Relaxed structures: BP

A uniaxial stress strained BP along [0001]. Positive strain is tensile. The atoms and the rest of the lattice relaxed, so that the only stress is the imposed one.

BP (P63mc), relaxed in SOGGA11 (VASP):
{"group": "P6_3mc", "cell": {"a": 3.171, "c": 5.274}, "sites": [["B", "2b", "1/3", "2/3", 0.0002], ["P", "2b", "1/3", "2/3", 0.374]]}

BP (P63mc), -1.2% uniaxial strain along [0001], relaxed in r2SCAN (our DFT code):
{"group": "P6_3mc", "cell": {"a": 3.192, "c": 5.232}, "sites": [["B", "2b", "1/3", "2/3", 0.9996], ["P", "2b", "1/3", "2/3", 0.3746]]}

BP (P63mc), -1.2% uniaxial strain along [0001], relaxed in PBEsol (our DFT code):
{"group": "P6_3mc", "cell": {"a": 3.182, "c": 5.211}, "sites": [["B", "2b", "1/3", "2/3", 0.9995], ["P", "2b", "1/3", "2/3", 0.3747]]}

BP (P63mc), -1.2% uniaxial strain along [0001], relaxed in SOGGA11 (VASP):
{"group": "P6_3mc", "cell": {"a": 3.173, "c": 5.21}, "sites": [["B", "2b", "1/3", "2/3", 0.9997], ["P", "2b", "1/3", "2/3", 0.3745]]}

BP (P63mc), -2.4% uniaxial strain along [0001], relaxed in r2SCAN (our DFT code):
{"group": "P6_3mc", "cell": {"a": 3.194, "c": 5.169}, "sites": [["B", "2b", "1/3", "2/3", 0.999], ["P", "2b", "1/3", "2/3", 0.3752]]}

BP (P63mc), -2.4% uniaxial strain along [0001], relaxed in PBEsol (our DFT code):
{"group": "P6_3mc", "cell": {"a": 3.184, "c": 5.148}, "sites": [["B", "2b", "1/3", "2/3", 0.9989], ["P", "2b", "1/3", "2/3", 0.3753]]}

BP (P63mc), -2.4% uniaxial strain along [0001], relaxed in SOGGA11 (VASP):
{"group": "P6_3mc", "cell": {"a": 3.176, "c": 5.147}, "sites": [["B", "2b", "1/3", "2/3", 0.9991], ["P", "2b", "1/3", "2/3", 0.3751]]}

BP (P63mc), -3.6% uniaxial strain along [0001], relaxed in r2SCAN (our DFT code):
{"group": "P6_3mc", "cell": {"a": 3.196, "c": 5.105}, "sites": [["B", "2b", "1/3", "2/3", 0.9984], ["P", "2b", "1/3", "2/3", 0.3758]]}

BP (P63mc), -3.6% uniaxial strain along [0001], relaxed in PBEsol (our DFT code):
{"group": "P6_3mc", "cell": {"a": 3.187, "c": 5.085}, "sites": [["B", "2b", "1/3", "2/3", 0.9981], ["P", "2b", "1/3", "2/3", 0.3761]]}

BP (P63mc), -3.6% uniaxial strain along [0001], relaxed in SOGGA11 (VASP):
{"group": "P6_3mc", "cell": {"a": 3.179, "c": 5.084}, "sites": [["B", "2b", "1/3", "2/3", 0.9984], ["P", "2b", "1/3", "2/3", 0.3758]]}

BP (P63mc), -3.6% uniaxial strain along [0001], relaxed in LDA (Quantum ESPRESSO):
{"group": "P6_3mc", "cell": {"a": 3.168, "c": 5.056}, "sites": [["B", "2b", "1/3", "2/3", 0.9981], ["P", "2b", "1/3", "2/3", 0.3761]]}

BP (P63mc), -3.6% uniaxial strain along [0001], relaxed in r2SCAN+D3(BJ) (our DFT code):
{"group": "P6_3mc", "cell": {"a": 3.183, "c": 5.084}, "sites": [["B", "2b", "1/3", "2/3", 0.9984], ["P", "2b", "1/3", "2/3", 0.3758]]}

BP (P63mc), -3.6% uniaxial strain along [0001], other dimensions held, relaxed in r2SCAN (our DFT code):
{"group": "P6_3mc", "cell": {"a": 3.191, "c": 5.105}, "sites": [["B", "2b", "1/3", "2/3", 0.9985], ["P", "2b", "1/3", "2/3", 0.3757]]}

BP (P63mc), -3.6% uniaxial strain along [0001], other dimensions held, relaxed in PBEsol (our DFT code):
{"group": "P6_3mc", "cell": {"a": 3.179, "c": 5.085}, "sites": [["B", "2b", "1/3", "2/3", 0.9982], ["P", "2b", "1/3", "2/3", 0.376]]}

BP (P63mc), -3.6% uniaxial strain along [0001], other dimensions held, relaxed in SOGGA11 (VASP):
{"group": "P6_3mc", "cell": {"a": 3.171, "c": 5.084}, "sites": [["B", "2b", "1/3", "2/3", 0.9985], ["P", "2b", "1/3", "2/3", 0.3757]]}
